Crystal record: ZrV2TiC4 (I-4m2)

ZrV2TiC4 was derived from ZrTa2TiC4 (I-4m2; itself made from TaC by substitution) by replacing Ta by V.

The geometry is from PBEsol (420 eV cutoff) under symmetry constraints. Values from the machine-learned potential PET-OMat-S and r2SCAN follow a separate relaxation.

Computing times, on virtual CPUs of a shared Intel Xeon (Granite Rapids) server
Method | k-points | One run
PBEsol | 11×11×11 | 80 s on 1 CPU
r2SCAN | 11×11×11 | 2.8 min on 1 CPU
PET-OMat-S | n/a | under 1 s on 1 CPU
One run is the wall time to compute the 8-atom cell from scratch, at fixed geometry with those k-points, plus any analysis of its bands, orbitals and charges, which differs between methods.

The density of states is a broadened average over interpolated bands, and can be 20% or more from the value at the Fermi level itself. The formation energy's elemental references include diamond-cubic C. The resistivity is only the part that phonons cause in a perfect, ordered crystal, by the Boltzmann equation with harmonic phonons and no thermal expansion. In tests, half of 39 compounds measured 1.2 to 2 times PBEsol's, in part from their defects. A third measured more, carbides often several times as much, and a few somewhat less. The mean over directions is the inverse of the mean conductivity, and is near a polycrystal's value.

data_ZrV2TiC4
_symmetry_space_group_name_H-M 'I-4m2'
_symmetry_Int_Tables_number 119
_cell_length_a 4.325
_cell_length_b 4.325
_cell_length_c 8.592
_cell_angle_alpha 90
_cell_angle_beta 90
_cell_angle_gamma 90
loop_
_atom_site_label
_atom_site_fract_x
_atom_site_fract_y
_atom_site_fract_z
C1 0 0 0.2584
C2 0 0.5 0.0022
Ti1 0.5 0 0.25
Zr1 0 0 0
V1 0 0 0.5
V2 0 0.5 0.25

Property | PBEsol | PET-OMat-S | r2SCAN
Formation energy (eV/atom) | −0.608 | −0.577 | −0.691
Volume per atom (Å³) | 10.04 | 10.33 | 10.28
Resistivity from phonons at 300 K (mean over directions), in μΩ cm | 48.6 | n/a | n/a
Bulk modulus (GPa) | 277 | 259 | 271
Density of states at E_F (states/eV per atom) | 0.37 | n/a | 0.36

It has no band gap in PBEsol, and the states at the Fermi level are mainly V d and C p.

At 0 K, PBEsol finds no imaginary vibration in a supercell of 216 atoms.